Monoclinic PtNiAl2 from first principles

The starting structure is that of PtAl (P2_13), with half of the Pt replaced by Ni in one ordered arrangement.

How was it computed?
We optimised the atoms and lattice with plane-wave PBEsol, keeping the symmetry. For comparison we relaxed it with the machine-learned potential MACE-MPA-0.

Computing times, on virtual CPUs of a shared Intel Xeon (Granite Rapids) server
Method | k-points | One run
PBEsol | 8×8×8 | 2.4 min on 4 CPUs
r2SCAN | 8×8×8 | 6.2 min on 1 CPU
MACE-MPA-0 | n/a | under 1 s on 1 CPU
One run is the wall time to compute the 8-atom cell from scratch, at fixed geometry with those k-points, plus any analysis of its bands, orbitals and charges, which differs between methods.

The density of states is a broadened average over interpolated bands, and can be 20% or more from the value at the Fermi level itself. The orbitals' densities at the program's own Fermi level add up to more than the PBEsol density of states. Two such values in three are over 10% too low, and some by half. The properties listed below are for a state with no moment on Ni.

Where are the atoms?
The crystal is monoclinic (P21). Its primitive cell in extended XYZ format, in Å:
8
Lattice="4.7312 0 -0.0188 0 4.7607 0 -0.0188 0 4.7266" pbc="T T T"
Al 2.84 0.736 4.007
Al 1.873 3.116 0.701
Al 0.424 4.038 3.158
Al 4.289 1.657 1.55
Ni 4.252 4.057 0.682
Ni 0.46 1.677 4.026
Pt 1.846 0.691 1.635
Pt 2.867 3.071 3.072

What is known of its stability?
At 0 K, MACE-MPA-0 finds no imaginary vibration in a supercell of 64 atoms.

What does the calculation predict?
Property | PBEsol | MACE-MPA-0
Formation energy (eV/atom) | −0.847 | −0.840
Volume per atom (Å³) | 13.31 | 13.64
Bulk modulus (GPa) | n/a | 173
Density of states at E_F (states/eV per atom) | 0.22 | n/a

It has no band gap in PBEsol. The force field EAM has no result, as it relaxes the parent to another structure.